Relaxed structures: CsLaZr2Se6

In CsLaZr2Se6, every Zr atom was replaced by Ti or Hf. Each began in the structure of CsLaZr2Se6, and the atoms and the lattice relaxed within its symmetry.

CsLaZr2Se6 (P-6m2), unstable to distortion according to a learned potential, relaxed in PBEsol (GPAW):
{"group": "P-6m2", "cell": {"a": 7.002, "c": 6.206}, "sites": [["Cs", "1e", "2/3", "1/3", 0], ["La", "1d", "1/3", "2/3", 0.5], ["Se", "3j", 0.1807, 0.3613, 0], ["Se", "3k", 0.3512, 0.1756, 0.5], ["Zr", "2g", 0, 0, 0.245]]}

CsLaTi2Se6 (P-6m2), held on the lattice of CsLaZr2Se6, relaxed in PBEsol (GPAW):
{"group": "P-6m2", "cell": {"a": 7.002, "c": 6.205}, "sites": [["Cs", "1e", "2/3", "1/3", 0], ["La", "1d", "1/3", "2/3", 0.5], ["Se", "3j", 0.1728, 0.3456, 0], ["Se", "3k", 0.3314, 0.1657, 0.5], ["Ti", "2g", 0, 0, 0.2414]]}
